Computed properties of RbCoS2 (R-3m)

RbCoS2 was modelled from NaRhS2 (R-3m) by replacing Na by Rb, then replacing Rh by Co.

The geometry is from PBEsol (VASP, 500 eV cutoff) under symmetry constraints. Single-point runs followed with the hybrid HSE06 (VASP) and TASK (VASP). Values from the machine-learned potential PET-OMat-S follow a separate relaxation.

Computing times, on virtual CPUs of a shared AMD EPYC server
Method | k-points | One run
PBEsol (VASP) | 11×11×11 | not given
TASK (VASP) | 11×11×11 | not given
HSE06 (VASP) | 10×10×10 | not given
RPA@r2SCAN (VASP) | n/a | not given
PET-OMat-S | n/a | under 1 s on 1 CPU
PBEsol+DMFT (w2dynamics) | 12×12×12 | 7.2 min on 8 CPUs
One run is the wall time to compute the 4-atom cell from scratch, at fixed geometry with those k-points, plus any analysis of its bands, orbitals and charges, which differs between methods. HSE06 (VASP) takes its exact exchange from every second k-point along each axis. The RPA's time for a cell covers about twenty starts of its program, on the primitive cell and several k-meshes, which count as one run. DMFT's k-points and times are for primitive cells, which can have fewer atoms, and one run covers its bands and all the iterations of its loop.

The HSE06 k-mesh misses a band edge, which was reached by a step of 0.15 eV along the PBEsol bands. The properties listed below are for a state with no moment on Co. The formation energy's elemental references include the S8 molecule. TASK is a meta-GGA for band gaps, whose exchange depends strongly on the kinetic energy density, with LDA correlation.

Property | Method and value
Band gap (eV) | PBEsol gives 0.68, HSE06 gives 2.11, TASK gives 1.30
Formation energy (eV/atom) | PBEsol gives −0.683, PET-OMat-S gives −0.582
Volume per atom (Å³) | PBEsol gives 18.62, PET-OMat-S gives 19.72
Bulk modulus (GPa) | PBEsol gives 74, PET-OMat-S gives 62
Harmonic-mean electron mass (m_e) | TASK gives 0.558
Harmonic-mean hole mass (m_e) | TASK gives 1.82
Shear modulus (GPa) | PBEsol gives 43, PET-OMat-S gives 33
Debye temperature from elasticity (K) | PBEsol gives 378, PET-OMat-S gives 338

In PBEsol the gap is indirect; the valence edge is mainly Co d and S p; the conduction edge is mainly Co d. Dynamical mean-field theory (PBEsol+DMFT in w2dynamics; U = 7.3 eV and J = 0.88 eV on Co d; a static U of 3 eV on S p) describes the paramagnet at 600 K. Such results depend on U and J, and a gap is typically 0.6 eV off. The paramagnet is an insulator, whose states are 65% Co d just below the gap and 48% just above. It has a gap of about 0.9 eV and no large unscreened d moment.

At 0 K, PBEsol finds no imaginary vibration at the zone centre. The RPA's numerical error is about 5 meV per atom in a crystal with a clear gap and 15 in one without, or at times three times that, so it doesn't resolve smaller differences. Its formation energies count from magnetic elements whose own energies can be 0.1 to 0.2 eV per atom off. In RPA@r2SCAN (VASP), at the PBEsol geometry and so with some strain energy, this crystal's formation energy from the elements is −0.793 eV/atom.

The crystal is trigonal (R-3m). Its primitive cell in POSCAR format:
RbCoS2
1.0
1.755 3.0397 0
-1.755 3.0397 0
0 -2.0265 6.9813
Rb S Co
1 2 1
Direct
0 0 0
0.217 0.217 0.6511
0.783 0.783 0.3489
0.5 0.5 0.5

Co has 6 S at 2.28 Å.